Orthorhombic NbW3CN3 from first principles

NbW3CN3 was built from VW3CN3 (Pmm2; itself made from WN by substitution) by replacing V by Nb.

How was it computed?
Our DFT code relaxed the cell in r2SCAN, with our DFT code's soft PAW datasets, plane waves to 500 eV, Gaussian smearing of 0.1 eV. A copy was also relaxed with the hybrid HSE06 (our DFT code).

Computing times, on virtual CPUs of a shared AMD EPYC server
Method | k-points | One run
r2SCAN (our DFT code) | 13×13×4 | 79 s on 1 CPU
r2SCAN-L (VASP) | 13×13×4 | not given
r2SCAN+SOC (our DFT code) | 13×13×4 | 1.9 min on 2 CPUs
HSE06 (our DFT code) | 11×11×3 | 52 s on 4 CPUs
One run is the wall time to compute the 8-atom cell from scratch, at fixed geometry with those k-points, plus any analysis of its bands, orbitals and charges, which differs between methods.

The formation energy's elemental references include diamond-cubic C. The resistivity is only the part that phonons cause in a perfect, ordered crystal, by the Boltzmann equation with harmonic phonons and no thermal expansion. In tests, half of 74 compounds measured 1.1 to 2 times r2SCAN's value, or 1.2 to 2.1 times PBEsol's, in part from their defects. A quarter measured more, carbides often several times as much, and a few about a third less than was computed. Spin-orbit coupling is left out, and can matter with W: in tests with Ta, W, Re, Ir and Pt, leaving it out put the resistivity 4 to 36% low. The mean over directions is the inverse of the mean conductivity, and is near a polycrystal's value. HSE06 tends to make a metal's bands too wide and its moments too large, so a GGA is often nearer to measurement.

Where are the atoms?
data_NbW3CN3
_symmetry_space_group_name_H-M 'Pmm2'
_symmetry_Int_Tables_number 25
_cell_length_a 2.848
_cell_length_b 2.902
_cell_length_c 10.05
_cell_angle_alpha 90
_cell_angle_beta 90
_cell_angle_gamma 90
loop_
_atom_site_label
_atom_site_fract_x
_atom_site_fract_y
_atom_site_fract_z
C1 0 0.5 0.417
N1 0 0.5 0.9116
N2 0 0 0.6676
N3 0 0 0.1699
Nb1 0.5 0 0.9988
W1 0.5 0.5 0.7492
W2 0.5 0 0.4996
W3 0.5 0.5 0.2529

What is known of its stability?
At 0 K, r2SCAN finds no imaginary vibration in a supercell of 400 atoms.

What does the calculation predict?
Property | r2SCAN | HSE06
Formation energy (eV/atom) | −0.529 | −0.444
Volume per atom (Å³) | 10.38 | 10.23
Resistivity from phonons at 300 K (mean over directions), in μΩ cm | 26.0 | n/a

It has no band gap in r2SCAN, and the states at the Fermi level are mainly W d. It has none in HSE06 either. LDA in the program VASP disagrees on the formation energy, giving −0.750 eV/atom.